Relaxed structures: Mn7CdO12

One point defect at a time was put into Mn7CdO12: Cd-on-Mn antisite (6-fold site); Mn vacancy (4-fold site). The perfect cell has 40 atoms. Its lattice was held, and the atoms relaxed.

A neutral Cd-on-Mn antisite (6-fold site) in Mn7CdO12 (Im-3), 40-atom cell, spin-polarized, relaxed in r2SCAN:
{"group": "R-3", "cell": {"a": 10.403, "c": 12.741}, "sites": [["Cd", "3b", 0, 0, 0.5], ["Cd", "6c", 0, 0, 0.2435], ["Mn", "3a", 0, 0, 0], ["Mn", "9d", 0, 0.5, 0.5], ["Mn", "9e", 0, 0.5, 0], ["Mn", "18f", 0.0008, 0.5027, 0.7592], ["O", "18f", 0.0207, 0.1698, 0.9153], ["O", "18f", 0.028, 0.2067, 0.4298], ["O", "18f", 0.0383, 0.2466, 0.2113], ["O", "18f", 0.0394, 0.2419, 0.6917]]}

A neutral Cd-on-Mn antisite (6-fold site) in Mn7CdO12 (Im-3), 40-atom cell, spin-polarized, relaxed in PBEsol:
{"group": "R-3", "cell": {"a": 10.342, "c": 12.667}, "sites": [["Cd", "3b", 0, 0, 0.5], ["Cd", "6c", 0, 0, 0.2428], ["Mn", "3a", 0, 0, 0], ["Mn", "9d", 0, 0.5, 0.5], ["Mn", "9e", 0, 0.5, 0], ["Mn", "18f", 0.001, 0.5021, 0.7556], ["O", "18f", 0.0197, 0.1683, 0.9151], ["O", "18f", 0.0258, 0.2004, 0.425], ["O", "18f", 0.0384, 0.2518, 0.2084], ["O", "18f", 0.044, 0.2485, 0.6993]]}

A neutral Mn vacancy (4-fold site) in Mn7CdO12 (Im-3), 40-atom cell, spin-polarized, relaxed in r2SCAN:
39
Lattice="0 6.0063 4.2471 5.2016 3.0031 -4.2471 -5.2016 3.0031 -4.2471" pbc="T T T"
O -0.535 4.498 -6.352
Mn 2.581 4.515 -6.376
O 1.597 6.17 -6.386
O -0.936 7.316 -6.4
Mn 0.001 9.006 -6.356
Mn -0.025 5.961 -5.319
O -0.936 9.61 -4.778
O -2.726 3.302 -4.66
Mn -0.083 3.057 -4.313
Cd -5.183 3.01 -4.248
O 0.935 4.68 -4.174
O 0.664 7.461 -4.172
Mn 2.605 7.503 -4.232
O -1.588 5.857 -4.147
O 2.85 2.725 -3.845
O 1.597 9.979 -3.692
Mn -2.619 4.481 -3.223
Mn 2.608 4.45 -3.197
Mn -0.025 9.042 -3.14
O -0.944 3.618 -2.689
O -1.588 7.972 -2.651
O 2.567 6.383 -2.647
Cd 0.003 6.005 -2.112
O 0.486 1.399 -1.969
O 1.582 4.023 -1.587
O -2.588 5.62 -1.568
O 0.935 8.39 -1.551
Mn 0.005 2.967 -1.101
Mn 2.608 7.545 -1.008
Mn -2.619 7.56 -1.046
O -1.674 2.113 -0.56
O -0.658 4.564 -0.075
O 1.582 6.171 -0.069
O -0.944 7.345 -0.054
Mn 2.591 4.506 0.007
O 0.922 2.408 0.548
Mn 0.005 6.064 1.089
O -1.674 5.839 2.074
O 0.922 4.695 2.165

A neutral Mn vacancy (4-fold site) in Mn7CdO12 (Im-3), 40-atom cell, spin-polarized, relaxed in PBEsol:
39
Lattice="0 5.9711 4.2222 5.1711 2.9856 -4.2222 -5.1711 2.9856 -4.2222" pbc="T T T"
O 1.573 6.128 -6.366
O -0.927 7.272 -6.358
O -0.546 4.438 -6.267
Mn 2.563 4.493 -6.345
Mn 0.003 8.951 -6.316
Mn -0.025 5.929 -5.282
O -0.927 9.55 -4.747
O -2.691 3.292 -4.647
Mn -0.114 3.061 -4.319
Cd -5.142 2.993 -4.224
Mn 2.597 7.456 -4.202
O 0.93 4.652 -4.141
O -1.582 5.828 -4.119
O 0.668 7.412 -4.139
O 2.871 2.708 -3.821
O 1.573 9.939 -3.672
Mn 2.596 4.423 -3.178
Mn -2.605 4.459 -3.202
Mn -0.025 8.983 -3.122
O -0.938 3.596 -2.68
O 2.562 6.344 -2.63
O -1.582 7.92 -2.639
Cd 0.008 5.968 -2.097
O 0.487 1.377 -1.939
O 1.578 3.995 -1.577
O -2.582 5.583 -1.553
O 0.93 8.333 -1.538
Mn 0.004 2.951 -1.098
Mn -2.605 7.512 -1.043
Mn 2.596 7.501 -1.001
O -1.676 2.115 -0.565
O -0.652 4.546 -0.087
O 1.578 6.134 -0.064
O -0.938 7.307 -0.056
Mn 2.573 4.479 0.008
O 0.914 2.397 0.545
Mn 0.004 6.031 1.08
O -1.676 5.808 2.046
O 0.914 4.667 2.15
